Relaxed structures: In4SSe2Te3

In In4SSe2Te3, one Te atom in 9 (site 1 of 3) was replaced by Br, Sb or Bi. All runs used one cell of 30 atoms, in which the atoms and the lattice relaxed.

In4SSe2Te3 (Cm), relaxed in rVV10:
{"group": "Cm", "cell": {"a": 7.367, "b": 4.144, "c": 19.787, "beta": 91.83}, "sites": [["In", "2a", 0.159, 0.5, 0.8957], ["In", "2a", 0.1679, 0.5, 0.3977], ["In", "2a", 0.3032, 0, 0.5972], ["In", "2a", 0.3606, 0, 0.1096], ["S", "2a", 0.3434, 0, 0.3409], ["Se", "2a", 0.0734, 0, 0.4911], ["Se", "2a", 0.1336, 0.5, 0.6607], ["Te", "2a", 0.1908, 0.5, 0.1889], ["Te", "2a", 0.3258, 0, 0.8163], ["Te", "2a", 0.4422, 0.5, 0.0019]]}

In4SSe2Te3 (Cm), relaxed in r2SCAN+D3(BJ):
{"group": "Cm", "cell": {"a": 7.212, "b": 4.065, "c": 19.813, "beta": 91.61}, "sites": [["In", "2a", 0.1515, 0.5, 0.8987], ["In", "2a", 0.1788, 0.5, 0.3992], ["In", "2a", 0.2994, 0, 0.5959], ["In", "2a", 0.3607, 0, 0.1073], ["S", "2a", 0.3536, 0, 0.3445], ["Se", "2a", 0.0797, 0, 0.4905], ["Se", "2a", 0.129, 0.5, 0.6571], ["Te", "2a", 0.1905, 0.5, 0.1843], ["Te", "2a", 0.3185, 0, 0.8211], ["Te", "2a", 0.4384, 0.5, 0.0014]]}

In4SSe2Te3 (Cm), relaxed in HSE06+D3(BJ):
{"group": "Cm", "cell": {"a": 7.114, "b": 4.014, "c": 19.178, "beta": 91.51}, "sites": [["In", "2a", 0.1526, 0.5, 0.8971], ["In", "2a", 0.1779, 0.5, 0.3974], ["In", "2a", 0.303, 0, 0.5978], ["In", "2a", 0.3568, 0, 0.1085], ["S", "2a", 0.3519, 0, 0.3413], ["Se", "2a", 0.0765, 0, 0.4906], ["Se", "2a", 0.1322, 0.5, 0.6611], ["Te", "2a", 0.1873, 0.5, 0.1876], ["Te", "2a", 0.3206, 0, 0.8171], ["Te", "2a", 0.4412, 0.5, 0.0014]]}

Br substituting for Te (site 1 of 3) in In4SSe2Te3 (Cm), 1 in 9, relaxed in rVV10:
30
Lattice="3.6497 -6.214 -0.0326 -3.6497 -6.214 0.0326 0.2411 0 -19.746" pbc="T T T"
In -0.914 -10.286 -17.694
In -0.863 -6.214 -17.701
In -0.914 -2.142 -17.694
Te 1.576 -6.214 -16.191
Te -2.154 -8.242 -16.094
Te -2.154 -4.186 -16.094
Se -0.827 -6.214 -13.052
Se -0.838 -10.362 -13.036
Se -0.838 -2.066 -13.036
In -2.085 -8.284 -11.765
In 1.553 -6.214 -11.771
In -2.085 -4.144 -11.765
Se -0.372 -8.28 -9.717
Se 3.286 -6.214 -9.74
Se -0.372 -4.148 -9.717
In -1.096 -10.357 -7.845
In -1.097 -6.214 -7.847
In -1.096 -2.071 -7.845
S 1.256 -10.35 -6.731
S 1.252 -6.214 -6.732
S 1.256 -2.078 -6.731
Te 2.485 -8.237 -3.702
Te -1.24 -6.214 -3.736
Te 2.485 -4.191 -3.702
In 1.157 -6.214 -2.152
In -2.366 -8.314 -2.128
In -2.366 -4.114 -2.128
Br 3.567 -6.214 -0.071
Te -0.119 -8.285 -0.046
Te -0.119 -4.143 -0.046

Br substituting for Te (site 1 of 3) in In4SSe2Te3 (Cm), 1 in 9, relaxed in r2SCAN+D3(BJ):
30
Lattice="3.5676 -6.0944 -0.0306 -3.5676 -6.0944 0.0306 0.2248 0 -19.7635" pbc="T T T"
In -0.928 -10.102 -17.777
In -0.831 -6.094 -17.755
In -0.928 -2.087 -17.777
Te 1.545 -6.094 -16.257
Te -2.116 -8.085 -16.223
Te -2.116 -4.104 -16.223
Se -0.82 -10.16 -12.977
Se -0.815 -6.094 -12.985
Se -0.82 -2.029 -12.977
In 1.521 -6.094 -11.759
In -2.04 -8.125 -11.741
In -2.04 -4.064 -11.741
Se -0.39 -8.123 -9.718
Se 3.179 -6.094 -9.743
Se -0.39 -4.066 -9.718
In 2.444 -8.125 -7.916
In -1.123 -6.094 -7.888
In 2.444 -4.064 -7.916
S 1.187 -10.154 -6.808
S 1.183 -6.094 -6.806
S 1.187 -2.035 -6.808
Te 2.421 -8.084 -3.632
Te -1.238 -6.094 -3.615
Te 2.421 -4.105 -3.632
In 1.238 -10.107 -2.096
In 1.133 -6.094 -2.118
In 1.238 -2.082 -2.096
Te 0.019 -8.125 -0.046
Br -3.547 -6.094 -0.009
Te 0.019 -4.064 -0.046

Br substituting for Te (site 1 of 3) in In4SSe2Te3 (Cm), 1 in 9, relaxed in HSE06+D3(BJ):
30
Lattice="3.5187 -6.0053 -0.0073 -3.5187 -6.0053 0.0073 0.1012 0 -19.1114" pbc="T T T"
In -1.054 -9.959 -17.149
In -0.97 -6.005 -17.127
In -1.054 -2.052 -17.149
Te -2.24 -7.97 -15.606
Te 1.367 -6.005 -15.618
Te -2.24 -4.041 -15.606
Se -0.985 -10.012 -12.611
Se -0.977 -6.005 -12.624
Se -0.985 -1.999 -12.611
In -2.189 -8.005 -11.369
In 1.32 -6.005 -11.358
In -2.189 -4.006 -11.369
Se -0.373 -8.002 -9.457
Se 3.149 -6.005 -9.458
Se -0.373 -4.008 -9.457
In -1.072 -10.01 -7.615
In -1.073 -6.005 -7.616
In -1.072 -2.001 -7.615
S 1.206 -10.004 -6.534
S 1.201 -6.005 -6.532
S 1.206 -2.007 -6.534
Te -1.109 -10.048 -3.563
Te -1.193 -6.005 -3.582
Te -1.109 -1.962 -3.563
In 1.134 -6.005 -2.064
In -2.287 -8.05 -2.037
In -2.287 -3.961 -2.037
Te 0.005 -8.006 -0.036
Br -3.509 -6.005 -0.026
Te 0.005 -4.005 -0.036

Sb substituting for Te (site 1 of 3) in In4SSe2Te3 (Cm), 1 in 9, relaxed in rVV10:
30
Lattice="3.6243 -6.1157 -0.0208 -3.6243 -6.1157 0.0208 0.1744 0 -19.993" pbc="T T T"
In -1.061 -6.116 -17.966
In -1.014 -10.229 -17.934
In -1.014 -2.002 -17.934
Te -2.242 -8.176 -16.266
Te 1.314 -6.116 -16.278
Te -2.242 -4.056 -16.266
Se -0.958 -10.188 -13.186
Se -0.962 -6.116 -13.172
Se -0.958 -2.044 -13.186
In -2.215 -8.155 -11.857
In 1.422 -6.116 -11.898
In -2.215 -4.076 -11.857
Se -0.368 -8.16 -9.884
Se 3.257 -6.116 -9.914
Se -0.368 -4.072 -9.884
In -1.046 -10.191 -7.977
In -1.048 -6.116 -7.978
In -1.046 -2.04 -7.977
S -2.338 -8.151 -6.821
S 1.29 -6.116 -6.848
S -2.338 -4.08 -6.821
Te -1.139 -10.17 -3.793
Te -1.076 -6.116 -3.786
Te -1.139 -2.062 -3.793
In -2.372 -8.123 -2.122
In 1.304 -6.116 -2.12
In -2.372 -4.108 -2.122
Sb 3.594 -6.116 -0.061
Te -0.02 -8.174 -0.04
Te -0.02 -4.057 -0.04

Sb substituting for Te (site 1 of 3) in In4SSe2Te3 (Cm), 1 in 9, relaxed in r2SCAN+D3(BJ):
30
Lattice="3.5429 -5.9949 -0.0125 -3.5429 -5.9949 0.0125 0.1244 0 -19.9959" pbc="T T T"
In -1.023 -10.027 -18.009
In -1.086 -5.995 -18.03
In -1.023 -1.963 -18.009
Te -2.226 -8.019 -16.372
Te 1.251 -5.995 -16.388
Te -2.226 -3.971 -16.372
Se -0.973 -9.989 -13.106
Se -0.975 -5.995 -13.099
Se -0.973 -2.001 -13.106
In -2.196 -7.993 -11.824
In 1.353 -5.995 -11.847
In -2.196 -3.996 -11.824
Se -0.376 -7.996 -9.89
Se 3.167 -5.995 -9.908
Se -0.376 -3.994 -9.89
In -1.059 -9.991 -8.019
In -1.059 -5.995 -8.018
In -1.059 -1.999 -8.019
S -2.315 -7.992 -6.902
S 1.231 -5.995 -6.919
S -2.315 -3.998 -6.902
Te -1.135 -9.967 -3.697
Te -1.072 -5.995 -3.695
Te -1.135 -2.022 -3.697
In -2.338 -7.959 -2.066
In 1.263 -5.995 -2.058
In -2.338 -4.031 -2.066
Te 0.028 -8.008 -0.042
Sb -3.513 -5.995 -0.027
Te 0.028 -3.982 -0.042

Sb substituting for Te (site 1 of 3) in In4SSe2Te3 (Cm), 1 in 9, relaxed in HSE06+D3(BJ):
30
Lattice="3.5092 -5.8932 -0.0067 -3.5092 -5.8932 0.0067 0.0947 0 -19.3469" pbc="T T T"
In 2.44 -7.825 -17.374
In -1.128 -5.893 -17.407
In 2.44 -3.961 -17.374
Te 1.237 -9.804 -15.757
Te 1.165 -5.893 -15.768
Te 1.237 -1.983 -15.757
Se -1.02 -9.82 -12.762
Se -1.022 -5.893 -12.75
Se -1.02 -1.967 -12.762
In -2.24 -7.859 -11.472
In 1.277 -5.893 -11.49
In -2.24 -3.927 -11.472
Se -0.361 -7.862 -9.594
Se 3.15 -5.893 -9.606
Se -0.361 -3.924 -9.594
In -1.027 -9.82 -7.727
In -1.029 -5.893 -7.729
In -1.027 -1.966 -7.727
S -2.272 -7.855 -6.621
S 1.238 -5.893 -6.636
S -2.272 -3.931 -6.621
Te -1.088 -9.81 -3.654
Te -1.088 -1.977 -3.654
Te -1.023 -5.893 -3.649
In -2.29 -7.828 -2.047
In 1.268 -5.893 -2.012
In -2.29 -3.959 -2.047
Te 0.033 -7.887 -0.037
Sb -3.475 -5.893 -0.017
Te 0.033 -3.899 -0.037

Bi substituting for Te (site 1 of 3) in In4SSe2Te3 (Cm), 1 in 9, relaxed in rVV10:
30
Lattice="3.6389 -6.123 -0.0238 -3.6389 -6.123 0.0238 0.1905 0 -20.0124" pbc="T T T"
In -1.036 -10.213 -17.884
In -1.019 -6.123 -17.946
In -1.036 -2.034 -17.884
Te -2.256 -8.16 -16.252
Te 1.328 -6.123 -16.264
Te -2.256 -4.086 -16.252
Se -0.961 -10.197 -13.191
Se -0.963 -6.123 -13.171
Se -0.961 -2.049 -13.191
In -2.225 -8.164 -11.861
In 1.432 -6.123 -11.91
In -2.225 -4.082 -11.861
Se -0.372 -8.171 -9.891
Se 3.271 -6.123 -9.928
Se -0.372 -4.075 -9.891
In -1.045 -10.203 -7.987
In -1.049 -6.123 -7.988
In -1.045 -2.044 -7.987
S 1.297 -6.123 -6.869
S -2.346 -8.161 -6.832
S -2.346 -4.085 -6.832
Te -1.117 -10.206 -3.82
Te -1.074 -6.123 -3.824
Te -1.117 -2.04 -3.82
In -2.341 -8.16 -2.188
In 1.281 -6.123 -2.167
In -2.341 -4.086 -2.188
Bi 3.631 -6.123 -0.064
Te 0 -8.207 -0.039
Te 0 -4.039 -0.039

Bi substituting for Te (site 1 of 3) in In4SSe2Te3 (Cm), 1 in 9, relaxed in r2SCAN+D3(BJ):
30
Lattice="3.5587 -5.9998 -0.017 -3.5587 -5.9998 0.017 0.149 0 -20.0104" pbc="T T T"
In -1.038 -10.005 -17.952
In -1.036 -6 -18
In -1.038 -1.994 -17.952
Te -2.232 -8.001 -16.352
Te 1.277 -6 -16.368
Te -2.232 -3.998 -16.352
Se -0.963 -9.994 -13.109
Se -0.965 -6 -13.096
Se -0.963 -2.005 -13.109
In 1.376 -6 -11.861
In -2.195 -8 -11.826
In -2.195 -4 -11.826
Se -0.371 -8.004 -9.895
Se 3.19 -6 -9.921
Se -0.371 -3.995 -9.895
In -1.046 -9.998 -8.025
In -1.048 -6 -8.025
In -1.046 -2.002 -8.025
S -2.312 -7.998 -6.911
S 1.25 -6 -6.937
S -2.312 -4.002 -6.911
Te -1.11 -10 -3.727
Te -1.07 -6 -3.727
Te -1.11 -2 -3.727
In -2.307 -7.997 -2.128
In 1.243 -6 -2.106
In -2.307 -4.003 -2.128
Te 0.012 -8.036 -0.045
Bi -3.551 -6 -0.023
Te 0.012 -3.964 -0.045

Bi substituting for Te (site 1 of 3) in In4SSe2Te3 (Cm), 1 in 9, relaxed in HSE06+D3(BJ):
30
Lattice="3.5309 -5.895 -0.0126 -3.5309 -5.895 0.0126 0.1281 0 -19.3455" pbc="T T T"
Bi -3.385 -5.895 -19.323
In -1.103 -5.895 -17.371
In 2.443 -7.853 -17.302
In 2.443 -3.937 -17.302
Te 1.247 -9.827 -15.723
Te 1.167 -5.895 -15.747
Te 1.247 -1.963 -15.723
Se -1.016 -9.825 -12.753
Se -1.016 -1.965 -12.753
Se -1.016 -5.895 -12.738
In -2.245 -7.861 -11.47
In 1.295 -5.895 -11.485
In -2.245 -3.929 -11.47
Se -0.358 -7.866 -9.597
Se 3.184 -5.895 -9.612
Se -0.358 -3.924 -9.597
In -0.998 -9.823 -7.725
In -1.008 -5.895 -7.73
In -0.998 -1.967 -7.725
S 1.27 -5.895 -6.655
S -2.257 -7.861 -6.622
S -2.257 -3.929 -6.622
Te -1.052 -9.873 -3.665
Te -1.014 -5.895 -3.691
Te -1.052 -1.917 -3.665
In -2.233 -7.867 -2.119
In -2.233 -3.923 -2.119
In 1.223 -5.895 -2.021
Te 0.031 -7.953 -0.068
Te 0.031 -3.837 -0.068
